Relaxed structures: Hf3PtSe8

One point defect at a time was put into Hf3PtSe8: Pt-on-Se antisite (site 4 of 4); Pt vacancy. The perfect cell has 48 atoms. Its lattice was held, and the atoms relaxed.

Hf3PtSe8 (P-3m1), relaxed in rVV10:
{"group": "P-3m1", "cell": {"a": 3.793, "c": 24.047}, "sites": [["Hf", "1b", 0, 0, 0.5], ["Hf", "2c", 0, 0, 0.2422], ["Pt", "1a", 0, 0, 0], ["Se", "2d", "1/3", "2/3", 0.0553], ["Se", "2d", "1/3", "2/3", 0.3083], ["Se", "2d", "1/3", "2/3", 0.5661], ["Se", "2d", "1/3", "2/3", 0.824]]}

A neutral Pt-on-Se antisite (site 4 of 4) in Hf3PtSe8 (P-3m1), 48-atom cell, relaxed in r2SCAN+D3(BJ):
{"group": "P3m1", "cell": {"a": 7.475, "c": 24.111}, "sites": [["Hf", "1b", "1/3", "2/3", 0.2438], ["Hf", "1b", "1/3", "2/3", 0.4956], ["Hf", "1b", "1/3", "2/3", 0.7571], ["Hf", "3d", 0.3264, 0.1632, 0.245], ["Hf", "3d", 0.3333, 0.1667, 0.757], ["Hf", "3d", 0.3337, 0.1668, 0.4979], ["Pt", "1a", 0, 0, 0.311], ["Pt", "1b", "1/3", "2/3", 0.0013], ["Pt", "3d", 0.3333, 0.1667, 0.0012], ["Se", "1a", 0, 0, 0.0548], ["Se", "1a", 0, 0, 0.5628], ["Se", "1a", 0, 0, 0.8218], ["Se", "1c", "2/3", "1/3", 0.1816], ["Se", "1c", "2/3", "1/3", 0.4333], ["Se", "1c", "2/3", "1/3", 0.6919], ["Se", "1c", "2/3", "1/3", 0.9476], ["Se", "3d", 0.0014, 0.5007, 0.3092], ["Se", "3d", 0.0032, 0.5016, 0.5618], ["Se", "3d", 0.1646, 0.3293, 0.4318], ["Se", "3d", 0.1667, 0.3334, 0.9476], ["Se", "3d", 0.1667, 0.3335, 0.692], ["Se", "3d", 0.1668, 0.3337, 0.179], ["Se", "3d", 0.5001, 0.0002, 0.8218], ["Se", "3d", 0.5001, 0.0002, 0.0549]]}

A neutral Pt-on-Se antisite (site 4 of 4) in Hf3PtSe8 (P-3m1), 48-atom cell, relaxed in rVV10:
{"group": "P3m1", "cell": {"a": 7.586, "c": 24.047}, "sites": [["Hf", "1b", "1/3", "2/3", 0.2434], ["Hf", "1b", "1/3", "2/3", 0.496], ["Hf", "1b", "1/3", "2/3", 0.7571], ["Hf", "3d", 0.3266, 0.1633, 0.2446], ["Hf", "3d", 0.3334, 0.1667, 0.757], ["Hf", "3d", 0.3336, 0.1668, 0.4986], ["Pt", "1a", 0, 0, 0.3117], ["Pt", "1b", "1/3", "2/3", 0.0011], ["Pt", "3d", 0.3334, 0.1667, 0.0011], ["Se", "1a", 0, 0, 0.0564], ["Se", "1a", 0, 0, 0.5648], ["Se", "1a", 0, 0, 0.8231], ["Se", "1c", "2/3", "1/3", 0.1798], ["Se", "1c", "2/3", "1/3", 0.4327], ["Se", "1c", "2/3", "1/3", 0.6907], ["Se", "1c", "2/3", "1/3", 0.9457], ["Se", "3d", 0.0013, 0.5007, 0.3097], ["Se", "3d", 0.0035, 0.5018, 0.5636], ["Se", "3d", 0.1643, 0.3286, 0.4311], ["Se", "3d", 0.1667, 0.3334, 0.9457], ["Se", "3d", 0.1668, 0.3335, 0.1772], ["Se", "3d", 0.1668, 0.3336, 0.6909], ["Se", "3d", 0.5001, 0.0002, 0.8232], ["Se", "3d", 0.5001, 0.0003, 0.0565]]}

A neutral Pt vacancy in Hf3PtSe8 (P-3m1), 48-atom cell, relaxed in r2SCAN+D3(BJ):
{"group": "P321", "cell": {"a": 7.475, "c": 24.111}, "sites": [["Hf", "1b", 0, 0, 0.5], ["Hf", "2c", 0, 0, 0.2405], ["Hf", "3f", 0, 0.5, 0.5], ["Hf", "6g", 0.0003, 0.5006, 0.24], ["Pt", "3e", 0, 0.4658, 0], ["Se", "2d", "1/3", "2/3", 0.1744], ["Se", "2d", "1/3", "2/3", 0.4351], ["Se", "2d", "1/3", "2/3", 0.6953], ["Se", "2d", "1/3", "2/3", 0.9454], ["Se", "6g", 0.1229, 0.8042, 0.0451], ["Se", "6g", 0.1654, 0.3328, 0.8249], ["Se", "6g", 0.1667, 0.8333, 0.5649], ["Se", "6g", 0.1667, 0.3338, 0.3049]]}

A neutral Pt vacancy in Hf3PtSe8 (P-3m1), 48-atom cell, relaxed in rVV10:
{"group": "P321", "cell": {"a": 7.586, "c": 24.047}, "sites": [["Hf", "1b", 0, 0, 0.5], ["Hf", "2c", 0, 0, 0.2405], ["Hf", "3f", 0, 0.5, 0.5], ["Hf", "6g", 0.0004, 0.5008, 0.2399], ["Pt", "3e", 0, 0.4677, 0], ["Se", "2d", "1/3", "2/3", 0.1728], ["Se", "2d", "1/3", "2/3", 0.4338], ["Se", "2d", "1/3", "2/3", 0.6942], ["Se", "2d", "1/3", "2/3", 0.9438], ["Se", "6g", 0.1276, 0.808, 0.0478], ["Se", "6g", 0.1654, 0.3327, 0.8264], ["Se", "6g", 0.1666, 0.3338, 0.306], ["Se", "6g", 0.1666, 0.8333, 0.5662]]}
